Relaxed structures: Zr6MnTe2

Biaxial strain was applied to Zr6MnTe2 in the (10-10) plane. Positive strain is tensile. Indices refer to the conventional cell of the ordered crystal (P-62m). The atoms and the rest of the lattice relaxed, so that the only stress is the imposed one.

Zr6MnTe2 (P-62m), spin-polarized, relaxed in PBE:
{"group": "P-62m", "cell": {"a": 7.82, "c": 3.637}, "sites": [["Mn", "1a", 0, 0, 0], ["Te", "2d", "1/3", "2/3", 0.5], ["Zr", "3f", 0, 0.5967, 0], ["Zr", "3g", 0, 0.2405, 0.5]]}

Zr6MnTe2 (P-62m), -3% biaxial strain in the (10-10) plane, spin-polarized, relaxed in PBE:
{"group": "Amm2", "cell": {"a": 3.528, "b": 13.937, "c": 7.585}, "sites": [["Mn", "2b", 0.5, 0, 0.0079], ["Te", "4d", 0, 0.1664, 0.4992], ["Zr", "2a", 0, 0, 0.7559], ["Zr", "2b", 0.5, 0, 0.4014], ["Zr", "4d", 0, 0.122, 0.1176], ["Zr", "4e", 0.5, 0.2005, 0.8006]]}

Zr6MnTe2 (P-62m), -1.5% biaxial strain in the (10-10) plane, spin-polarized, relaxed in PBE:
{"group": "Amm2", "cell": {"a": 3.583, "b": 13.735, "c": 7.702}, "sites": [["Mn", "2a", 0, 0, 0.0025], ["Te", "4e", 0.5, 0.1667, 0.4998], ["Zr", "2a", 0, 0, 0.4026], ["Zr", "2b", 0.5, 0, 0.7576], ["Zr", "4d", 0, 0.2011, 0.7997], ["Zr", "4e", 0.5, 0.121, 0.1191]]}

Zr6MnTe2 (P-62m), +1.5% biaxial strain in the (10-10) plane, spin-polarized, relaxed in PBE:
{"group": "Amm2", "cell": {"a": 3.692, "b": 13.366, "c": 7.937}, "sites": [["Mn", "2b", 0.5, 0, 0.9988], ["Te", "4d", 0, 0.1665, 0.4998], ["Zr", "2a", 0, 0, 0.7616], ["Zr", "2b", 0.5, 0, 0.4037], ["Zr", "4d", 0, 0.1197, 0.1212], ["Zr", "4e", 0.5, 0.2021, 0.7969]]}

Zr6MnTe2 (P-62m), +3% biaxial strain in the (10-10) plane, spin-polarized, relaxed in PBE:
{"group": "Amm2", "cell": {"a": 3.747, "b": 13.191, "c": 8.054}, "sites": [["Mn", "2a", 0, 0, 0.9983], ["Te", "4e", 0.5, 0.1661, 0.4996], ["Zr", "2a", 0, 0, 0.4026], ["Zr", "2b", 0.5, 0, 0.7639], ["Zr", "4d", 0, 0.2024, 0.7959], ["Zr", "4e", 0.5, 0.1195, 0.1222]]}

Zr6MnTe2 (P-62m), +3% biaxial strain in the (10-10) plane, other dimensions held, spin-polarized, relaxed in PBE:
{"group": "Amm2", "cell": {"a": 3.747, "b": 13.544, "c": 8.054}, "sites": [["Mn", "2a", 0, 0, 0.9988], ["Te", "4e", 0.5, 0.1663, 0.5], ["Zr", "2a", 0, 0, 0.4021], ["Zr", "2b", 0.5, 0, 0.7634], ["Zr", "4d", 0, 0.2019, 0.7975], ["Zr", "4e", 0.5, 0.1191, 0.1204]]}
